Relaxed structures: Ag2AsSe3

Films of Ag2AsSe3 were cut with (010) or (100) faces. Each has the bulk's composition, and bare surfaces. Indices refer to the conventional cell of the ordered crystal (Imm2). The in-plane lattice was held at the bulk's, and all atoms relaxed.

The (100) surface of Ag2AsSe3 (Imm2), 9.1 Å film, relaxed in r2SCAN:
24
Lattice="12.0501 0 0 0 5.6155 0 0 0 19.839" pbc="T T F"
Se 4.143 1.453 6.099
Se 7.907 1.453 6.099
As 6.025 2.853 6.351
Se 0 1.147 7.188
Ag 2.3 2.53 7.512
Ag 9.75 2.53 7.512
Ag 3.811 5.41 8.041
Ag 8.239 5.41 8.041
Se 6.025 4.003 8.589
As 0 5.536 9.128
Se 1.946 4.241 9.428
Se 10.104 4.241 9.428
Se 4.079 1.433 10.411
Se 7.971 1.433 10.411
As 6.025 2.728 10.711
Se 0 1.195 11.25
Ag 2.214 2.602 11.798
Ag 9.836 2.602 11.798
Ag 3.725 5.338 12.327
Ag 8.325 5.338 12.327
Se 6.025 3.955 12.651
As 0 0.045 13.488
Se 1.882 4.26 13.74
Se 10.168 4.26 13.74

The (100) surface of Ag2AsSe3 (Imm2), 9.1 Å film, relaxed in PBEsol:
24
Lattice="11.9752 0 0 0 5.4799 0 0 0 19.839" pbc="T T F"
Se 4.075 1.388 6.124
Se 7.9 1.388 6.124
As 5.988 2.774 6.36
Se 0 1.227 7.219
Ag 2.316 2.475 7.578
Ag 9.66 2.475 7.578
Ag 3.736 5.209 8.024
Ag 8.24 5.209 8.024
Se 5.988 3.964 8.547
As 0 5.446 9.152
Se 1.961 4.134 9.504
Se 10.015 4.134 9.504
Se 4.027 1.394 10.335
Se 7.948 1.394 10.335
As 5.988 2.706 10.686
Se 0 1.224 11.292
Ag 2.252 2.469 11.815
Ag 9.723 2.469 11.815
Ag 3.672 5.214 12.261
Ag 8.303 5.214 12.261
Se 5.988 3.966 12.62
As 0 0.034 13.479
Se 1.913 4.128 13.715
Se 10.062 4.128 13.715
